Relaxed structures: TaSn2Se6

In TaSn2Se6, every Sn atom was replaced by Ti or Hf. Each began in the structure of TaSn2Se6, and the atoms and the lattice relaxed within its symmetry.

TaSn2Se6 (C2/m), relaxed in rVV10:
{"group": "C2/m", "cell": {"a": 17.195, "b": 3.775, "c": 7.563, "beta": 100.42}, "sites": [["Se", "4i", 0.0021, 0.5, 0.7548], ["Se", "4i", 0.1548, 0, 0.0577], ["Se", "4i", 0.1667, 0, 0.6015], ["Sn", "4i", 0.1678, 0.5, 0.3374], ["Ta", "2a", 0, 0, 0]]}

TaTi2Se6 (C2/m), relaxed in r2SCAN+D3(BJ):
{"group": "C2/m", "cell": {"a": 16.168, "b": 3.519, "c": 7.489, "beta": 108.15}, "sites": [["Se", "4i", 0.0007, 0.5, 0.2526], ["Se", "4i", 0.1668, 0, 0.0858], ["Se", "4i", 0.1674, 0, 0.5801], ["Ta", "2a", 0, 0, 0], ["Ti", "4i", 0.1687, 0.5, 0.3357]]}

TaTi2Se6 (C2/m), relaxed in rVV10:
{"group": "C2/m", "cell": {"a": 16.331, "b": 3.559, "c": 7.561, "beta": 107.94}, "sites": [["Se", "4i", 0.0003, 0.5, 0.2548], ["Se", "4i", 0.1668, 0, 0.5817], ["Se", "4i", 0.1676, 0, 0.0844], ["Ta", "2a", 0, 0, 0], ["Ti", "4i", 0.1688, 0.5, 0.3357]]}

TaHf2Se6 (C2/m), relaxed in rVV10:
{"group": "C2/m", "cell": {"a": 16.629, "b": 3.697, "c": 7.672, "beta": 106.08}, "sites": [["Hf", "4i", 0.1654, 0.5, 0.3315], ["Se", "4i", 0.0034, 0.5, 0.7542], ["Se", "4i", 0.1646, 0, 0.0745], ["Se", "4i", 0.1654, 0, 0.5861], ["Ta", "2a", 0, 0, 0]]}

TaTi2Se6 (C2/m), held on the lattice of TaSn2Se6, spin-polarized, relaxed in r2SCAN+D3(BJ):
{"group": "C2/m", "cell": {"a": 16.951, "b": 3.694, "c": 7.609, "beta": 102.4}, "sites": [["Se", "4i", 0.004, 0.5, 0.2444], ["Se", "4i", 0.1594, 0, 0.0867], ["Se", "4i", 0.1719, 0, 0.5742], ["Ta", "2a", 0, 0, 0], ["Ti", "4i", 0.1735, 0.5, 0.3361]]}

TaTi2Se6 (C2/m), held on the lattice of TaSn2Se6, spin-polarized, relaxed in rVV10:
{"group": "C2/m", "cell": {"a": 17.195, "b": 3.775, "c": 7.563, "beta": 100.42}, "sites": [["Se", "4i", 0.0029, 0.5, 0.2471], ["Se", "4i", 0.1596, 0, 0.0848], ["Se", "4i", 0.1714, 0, 0.5781], ["Ta", "2a", 0, 0, 0], ["Ti", "4i", 0.1773, 0.5, 0.3356]]}
